CrCu5 (Cm)

This crystal was modelled from CrAu5 (Amm2) by replacing Au by Cu.

The geometry is from PBEsol (our DFT code, 420 eV cutoff) under symmetry constraints. Single-point runs followed with r2SCAN (VASP). Values from the hybrid HSE06 (our DFT code) follow a separate relaxation.

Computing times, on virtual CPUs of a shared AMD EPYC server
Method | k-points | One run
PBEsol (our DFT code) | 7×7×4 | 3 min on 1 CPU
r2SCAN (VASP) | 7×7×4 | not given
HSEsol (our DFT code) | 7×7×4 | 82 s on 16 CPUs
HSE06 (our DFT code) | 7×7×4 | 98 s on 16 CPUs
PBEsol+DMFT (w2dynamics) | 14×8×6 | not given
One run is the wall time to compute the 12-atom cell from scratch, at fixed geometry with those k-points, plus any analysis of its bands, orbitals and charges, which differs between methods. DMFT's k-points and times are for primitive cells, which can have fewer atoms, and one run covers its bands and all the iterations of its loop.

A machine-learned potential finds that this structure, once disturbed, distorts and gains at least 5 meV per atom. The relaxed crystal lies within 0.1 Å of the higher symmetry Amm2. In a test of crystals so near a higher symmetry, about one in twenty had stopped over 1 meV per atom short of its minimum. HSE06 tends to make a metal's bands too wide and its moments too large, so a GGA is often nearer to measurement. The density of states is a broadened average over interpolated bands, and can be 20% or more from the value at the Fermi level itself. Bulk CrCu5 was computed with one antiparallel order, which can lower its symmetry. At its relaxed geometry under PBEsol, the parallel order ends about 305 meV per magnetic atom higher, and no other order was tried.

Formation energy (eV/atom): PBEsol gives 0.147, HSE06 gives 0.059
Volume per atom (Å³): PBEsol gives 11.66, HSE06 gives 12.72
Density of states within 0.4 eV of E_F (states/eV per atom): PBEsol gives 0.46, HSE06 gives 0.24, r2SCAN gives 0.36

It has no band gap in PBEsol. It has none in HSEsol or HSE06 either. The machine-learned potential SevenNet-l3i5 has no result, as its cell changes shape by over a third as it relaxes. Dynamical mean-field theory (PBEsol+DMFT in w2dynamics; U = 4.5 eV and J = 0.7 eV on Cr d) describes the paramagnet at 600 K. Such results depend on U and J. The paramagnet is a bad metal, in which d electrons of Cr scatter too strongly to form quasiparticles, so it has no mass enhancement. It has unscreened d moments of up to 3.7 μB.

In PBEsol it is unstable against its elements.

data_CrCu5
_symmetry_space_group_name_H-M 'Cm'
_symmetry_Int_Tables_number 8
_cell_length_a 4.955
_cell_length_b 8.415
_cell_length_c 6.827
_cell_angle_alpha 90
_cell_angle_beta 100.6
_cell_angle_gamma 90
loop_
_atom_site_label
_atom_site_fract_x
_atom_site_fract_y
_atom_site_fract_z
Cr1 0.9978 0 0.9919
Cu1 0.6623 0 0.6545
Cu2 0.8334 0 0.3297
Cu3 0.1123 0.25 0.4439
Cu4 0.2789 0.2502 0.1153
Cu5 0.4436 0.25 0.7748
Cr2 0.4963 0 0.9919
Cu6 0.1622 0 0.6542
Cu7 0.3334 0 0.3299